Relaxed structures: MgCuSn

In MgCuSn, every Cu atom was replaced by Zn, Ag or Au. Each began in the structure of MgCuSn, and the atoms and the lattice relaxed within its symmetry.

MgCuSn (F-43m), relaxed in TPSS (VASP):
{"group": "F-43m", "cell": {"a": 6.193}, "sites": [["Cu", "4a", 0, 0, 0], ["Mg", "4d", 0.25, 0.25, 0.75], ["Sn", "4c", 0.25, 0.25, 0.25]]}

MgZnSn (F-43m), relaxed in LDA (GPAW):
{"group": "F-43m", "cell": {"a": 6.27}, "sites": [["Mg", "4d", 0.25, 0.25, 0.75], ["Sn", "4c", 0.25, 0.25, 0.25], ["Zn", "4a", 0, 0, 0]]}

MgZnSn (F-43m), relaxed in TPSS (VASP):
{"group": "F-43m", "cell": {"a": 6.392}, "sites": [["Mg", "4d", 0.25, 0.25, 0.75], ["Sn", "4c", 0.25, 0.25, 0.25], ["Zn", "4a", 0, 0, 0]]}

MgAgSn (F-43m), relaxed in LDA (GPAW):
{"group": "F-43m", "cell": {"a": 6.362}, "sites": [["Ag", "4a", 0, 0, 0], ["Mg", "4d", 0.25, 0.25, 0.75], ["Sn", "4c", 0.25, 0.25, 0.25]]}

MgAgSn (F-43m), relaxed in TPSS (VASP):
{"group": "F-43m", "cell": {"a": 6.5}, "sites": [["Ag", "4a", 0, 0, 0], ["Mg", "4d", 0.25, 0.25, 0.75], ["Sn", "4c", 0.25, 0.25, 0.25]]}

MgAuSn (F-43m), relaxed in TPSS (VASP):
{"group": "F-43m", "cell": {"a": 6.476}, "sites": [["Au", "4a", 0, 0, 0], ["Mg", "4d", 0.25, 0.25, 0.75], ["Sn", "4c", 0.25, 0.25, 0.25]]}

MgAgSn (F-43m), held on the lattice of MgCuSn, relaxed in PBEsol (VASP):
{"group": "F-43m", "cell": {"a": 6.156}, "sites": [["Ag", "4a", 0, 0, 0], ["Mg", "4d", 0.25, 0.25, 0.75], ["Sn", "4c", 0.25, 0.25, 0.25]]}

MgAgSn (F-43m), held on the lattice of MgCuSn, relaxed in LDA (GPAW):
{"group": "F-43m", "cell": {"a": 6.076}, "sites": [["Ag", "4a", 0, 0, 0], ["Mg", "4d", 0.25, 0.25, 0.75], ["Sn", "4c", 0.25, 0.25, 0.25]]}

MgAgSn (F-43m), held on the lattice of MgCuSn, relaxed in TPSS (VASP):
{"group": "F-43m", "cell": {"a": 6.193}, "sites": [["Ag", "4a", 0, 0, 0], ["Mg", "4d", 0.25, 0.25, 0.75], ["Sn", "4c", 0.25, 0.25, 0.25]]}
